Relaxed structures: Cd2GeSiP4

In Cd2GeSiP4, one P atom in 20 was replaced by S, Se or Sn. All runs used one cell of 40 atoms, in which the atoms and the lattice relaxed.

S substituting for P in Cd2GeSiP4 (I-4), 1 in 20, relaxed in r2SCAN:
40
Lattice="-2.8494 8.5612 5.3245 2.9202 -8.5865 5.4024 8.6497 2.832 5.4131" pbc="T T T"
Si 0.022 2.866 2.648
Cd 2.862 0.009 2.698
P 4.551 -1.439 4.013
P 1.177 1.463 3.966
P -1.159 4.241 3.989
Cd 2.951 -2.921 5.345
Ge 5.793 -0.014 5.395
Cd 2.849 2.8 5.372
Ge 0.043 5.693 5.379
P 4.29 1.161 6.742
P 7.263 4.513 6.747
P -1.446 6.908 6.708
P 4.341 -4.511 6.76
P 7.261 -1.242 6.754
P 1.508 4.493 6.759
S 1.665 -1.215 6.899
Cd 0.045 2.812 8.049
Cd 5.753 2.857 7.996
Cd 5.833 -2.9 8.098
Si 8.634 -0.031 8.07
Si 2.907 5.703 8.056
Si 3.037 -0.072 8.15
P 7.366 1.348 9.297
P 4.129 4.308 9.347
P 4.126 10.04 9.338
P 7.459 -4.362 9.447
P 9.861 -1.397 9.417
P 1.753 1.348 9.351
P 4.225 -1.436 9.463
Cd 0.081 -0.027 10.723
Ge 2.953 2.827 10.725
Ge 8.591 2.791 10.699
Cd 5.812 5.66 10.731
Ge 8.688 -2.887 10.79
Cd 5.851 -0.015 10.814
P 4.413 1.639 12.129
P 7.194 4.039 12.129
P 7.243 -1.675 12.172
Si 5.811 2.842 13.432
Cd 8.71 -0.095 13.565

S substituting for P in Cd2GeSiP4 (I-4), 1 in 20, relaxed in PBEsol:
40
Lattice="-2.8299 8.5059 5.3304 2.8809 -8.5266 5.3909 8.5625 2.8187 5.3961" pbc="T T T"
Cd 2.847 -0.001 2.689
Si 0.016 2.835 2.656
P 4.484 -1.436 4.009
P 1.209 1.454 3.968
P -1.179 4.213 3.977
Cd 2.911 -2.9 5.345
Cd -2.824 8.501 5.331
Ge 5.735 -0.01 5.386
Cd 2.833 2.803 5.37
Ge 0.029 5.66 5.371
P 7.192 -1.248 6.75
P 4.243 1.189 6.738
P 1.488 4.45 6.75
P 7.185 4.453 6.747
P -1.442 6.885 6.714
P 4.281 -4.467 6.762
S 1.58 -1.191 6.834
Cd 0.038 2.817 8.049
Cd 5.7 2.834 8.018
Cd 5.765 -2.873 8.075
Si 2.968 -0.044 8.119
Si 8.559 -0.029 8.058
Si 2.87 5.667 8.053
P 1.683 1.347 9.341
P 7.296 1.337 9.314
P 4.099 4.285 9.344
P 4.101 9.974 9.329
P 7.357 -4.33 9.413
P 4.161 -1.422 9.41
P 9.782 -1.388 9.398
Ge 2.904 2.812 10.719
Ge 8.504 2.808 10.694
Cd 5.746 5.637 10.717
Ge 8.59 -2.87 10.77
Cd 5.756 -0.019 10.781
P 7.14 -1.643 12.14
P 4.355 1.607 12.116
P 7.116 4.045 12.13
Si 5.74 2.82 13.417
Cd 8.597 -0.089 13.516

Se substituting for P in Cd2GeSiP4 (I-4), 1 in 20, relaxed in r2SCAN:
40
Lattice="-2.8539 8.5925 5.3366 2.9162 -8.6093 5.3965 8.6641 2.8512 5.4118" pbc="T T T"
Cd 2.875 0.001 2.696
Si 0.021 2.882 2.655
P 4.567 -1.446 4.001
P 1.194 1.48 3.959
P -1.163 4.254 3.999
Cd 2.99 -2.991 5.277
Cd -2.845 8.586 5.337
Ge 5.791 -0.006 5.405
Cd 2.857 2.829 5.377
Ge 0.038 5.722 5.386
P -1.45 6.938 6.723
P 4.348 -4.515 6.777
Se 1.589 -1.218 6.819
P 7.27 -1.228 6.764
P 4.305 1.203 6.756
P 1.507 4.514 6.764
P 7.285 4.538 6.753
Cd 0.053 2.822 8.042
Cd 5.778 2.89 8.013
Cd 5.841 -2.889 8.1
Si 8.657 -0.021 8.069
Si 2.913 5.72 8.06
Si 3.063 0 8.187
P 7.386 1.359 9.309
P 7.467 -4.371 9.435
P 9.872 -1.413 9.389
P 1.747 1.379 9.381
P 4.139 4.336 9.36
P 4.131 10.078 9.363
P 4.221 -1.421 9.458
Ge 8.562 2.866 10.67
Cd 5.81 5.705 10.746
Ge 8.7 -2.894 10.782
Cd 5.852 -0.004 10.822
Ge 2.961 2.856 10.751
P 4.42 1.648 12.145
P 7.189 4.073 12.145
P 7.233 -1.69 12.156
Si 5.815 2.852 13.445
Cd 8.656 -0.138 13.592

Se substituting for P in Cd2GeSiP4 (I-4), 1 in 20, relaxed in PBEsol:
40
Lattice="-2.8336 8.5324 5.3491 2.8797 -8.5433 5.3914 8.5824 2.837 5.4043" pbc="T T T"
Cd 2.855 -0.002 2.692
Si 0.015 2.854 2.663
P 4.504 -1.437 4
P 1.219 1.472 3.968
P -1.18 4.223 3.998
Cd 2.956 -2.968 5.278
Ge 5.737 -0.001 5.403
Cd 2.838 2.828 5.381
Ge 0.026 5.685 5.389
Cd -2.826 8.527 5.351
P -1.444 6.914 6.736
P 4.296 -4.465 6.784
Se 1.538 -1.214 6.793
P 7.204 -1.23 6.767
P 4.263 1.23 6.757
P 1.489 4.467 6.767
P 7.214 4.481 6.759
Cd 5.725 2.869 8.038
Cd 5.777 -2.86 8.09
Si 8.582 -0.012 8.066
Cd 0.042 2.821 8.051
Si 2.878 5.682 8.066
Si 3.008 0.028 8.174
P 7.312 1.353 9.33
P 7.37 -4.334 9.417
P 4.169 -1.407 9.429
P 9.794 -1.399 9.384
P 1.686 1.38 9.384
P 4.113 4.313 9.368
P 4.11 10.011 9.369
Ge 8.483 2.871 10.676
Cd 5.749 5.677 10.75
Ge 8.607 -2.871 10.777
Cd 5.769 -0.004 10.804
Ge 2.918 2.842 10.758
P 7.139 -1.655 12.143
P 4.369 1.617 12.145
P 7.117 4.073 12.155
Si 5.749 2.832 13.447
Cd 8.55 -0.13 13.572

Sn substituting for P in Cd2GeSiP4 (I-4), 1 in 20, spin-polarized, relaxed in r2SCAN:
40
Lattice="-2.8384 8.6496 5.3535 2.9126 -8.6397 5.3774 8.671 2.889 5.4271" pbc="T T T"
Cd 2.877 0.01 2.699
Si 0.032 2.929 2.655
P 1.199 1.513 3.945
P 4.562 -1.451 4.01
P -1.134 4.276 4.05
Cd 2.986 -3.101 5.206
Ge 5.768 0.027 5.418
Cd 2.862 2.864 5.375
Ge 0.065 5.788 5.396
P -1.426 6.993 6.735
P 4.382 -4.499 6.785
Sn 1.535 -1.33 6.76
P 7.251 -1.171 6.776
P 4.326 1.27 6.768
P 1.502 4.549 6.775
P 7.306 4.615 6.758
Cd 0.069 2.811 8.02
Cd 5.806 2.947 8.012
Cd 5.829 -2.841 8.127
Si 8.656 0.032 8.08
Si 2.91 5.748 8.078
Si 3.051 0.082 8.217
P 9.853 -1.44 9.325
P 7.421 1.457 9.323
P 7.478 -4.364 9.423
P 1.777 1.466 9.437
P 4.159 4.385 9.383
P 4.161 10.142 9.391
P 4.246 -1.353 9.496
Cd 0.086 0.009 10.729
Ge 8.622 2.936 10.687
Ge 8.702 -2.882 10.765
Cd 5.91 0.056 10.829
Ge 2.993 2.918 10.796
Cd 5.785 5.789 10.791
P 7.219 -1.71 12.148
P 7.196 4.132 12.125
P 4.454 1.692 12.162
Si 5.849 2.905 13.452
Cd 8.616 -0.215 13.621

Sn substituting for P in Cd2GeSiP4 (I-4), 1 in 20, spin-polarized, relaxed in PBEsol:
40
Lattice="-2.8143 8.5706 5.3552 2.8856 -8.5629 5.3812 8.6022 2.865 5.4275" pbc="T T T"
Cd 2.854 0.018 2.697
Si 0.034 2.902 2.653
P 1.21 1.5 3.949
P 4.502 -1.427 4.011
P -1.139 4.235 4.052
Cd 2.963 -3.071 5.199
Ge 5.718 0.034 5.423
Cd 2.838 2.842 5.375
Ge 0.067 5.739 5.397
P -1.413 6.953 6.739
P 4.343 -4.436 6.784
Sn 1.515 -1.356 6.775
P 7.189 -1.176 6.783
P 4.284 1.284 6.772
P 1.484 4.485 6.777
P 7.251 4.553 6.76
Cd 0.071 2.781 8.029
Cd 5.757 2.926 8.015
Cd 5.781 -2.818 8.13
Si 8.587 0.036 8.082
Si 2.876 5.694 8.083
Si 3.025 0.07 8.211
P 9.789 -1.429 9.328
P 7.344 1.451 9.325
P 7.397 -4.328 9.424
P 1.741 1.443 9.437
P 4.142 4.349 9.387
P 4.154 10.052 9.393
P 4.234 -1.34 9.5
Cd 0.083 0.005 10.733
Ge 8.561 2.905 10.698
Ge 8.629 -2.859 10.771
Cd 5.871 0.057 10.831
Ge 2.97 2.886 10.797
Cd 5.734 5.746 10.79
P 7.141 4.12 12.125
P 7.154 -1.68 12.157
P 4.423 1.654 12.165
Si 5.807 2.879 13.453
Cd 8.534 -0.223 13.635
